Relaxed structures: Y3AlO6

In Y3AlO6, one Al atom in 4 was replaced by Co or Zn. All runs used one cell of 40 atoms, in which the atoms and the lattice relaxed.

Co substituting for Al in Y3AlO6 (R3), 1 in 4, spin-polarized, relaxed in PBEsol (VASP):
{"group": "R3", "cell": {"a": 11.065, "c": 14.246}, "sites": [["Al", "9b", 0.1664, 0.833, 0.9838], ["Co", "3a", 0, 0, 0.6485], ["O", "9b", 0.0015, 0.6928, 0.918], ["O", "9b", 0.0035, 0.195, 0.917], ["O", "9b", 0.0245, 0.17, 0.5833], ["O", "9b", 0.0361, 0.8455, 0.0741], ["O", "9b", 0.0363, 0.3459, 0.0736], ["O", "9b", 0.1435, 0.1365, 0.7458], ["O", "9b", 0.1559, 0.6905, 0.0751], ["O", "9b", 0.1695, 0.0299, 0.2492], ["Y", "3a", 0, 0, 0.1415], ["Y", "3a", 0, 0, 0.3629], ["Y", "3a", 0, 0, 0.8679], ["Y", "9b", 0.0025, 0.5016, 0.8671], ["Y", "9b", 0.1665, 0.3337, 0.4757], ["Y", "9b", 0.1666, 0.3345, 0.6971]]}

Zn substituting for Al in Y3AlO6 (R3), 1 in 4, spin-polarized, relaxed in PBEsol (VASP):
{"group": "R3", "cell": {"a": 11.084, "c": 14.284}, "sites": [["Al", "9b", 0.1663, 0.8328, 0.9837], ["O", "9b", 0.0016, 0.693, 0.9178], ["O", "9b", 0.004, 0.1951, 0.9172], ["O", "9b", 0.0247, 0.176, 0.5828], ["O", "9b", 0.0361, 0.8461, 0.0734], ["O", "9b", 0.0371, 0.3458, 0.0736], ["O", "9b", 0.1441, 0.1396, 0.7485], ["O", "9b", 0.1557, 0.6902, 0.0745], ["O", "9b", 0.1694, 0.0302, 0.249], ["Y", "3a", 0, 0, 0.1414], ["Y", "3a", 0, 0, 0.3623], ["Y", "3a", 0, 0, 0.8687], ["Y", "9b", 0.0003, 0.4994, 0.1424], ["Y", "9b", 0.003, 0.5017, 0.8664], ["Y", "9b", 0.1661, 0.3357, 0.6966], ["Zn", "3a", 0, 0, 0.6493]]}
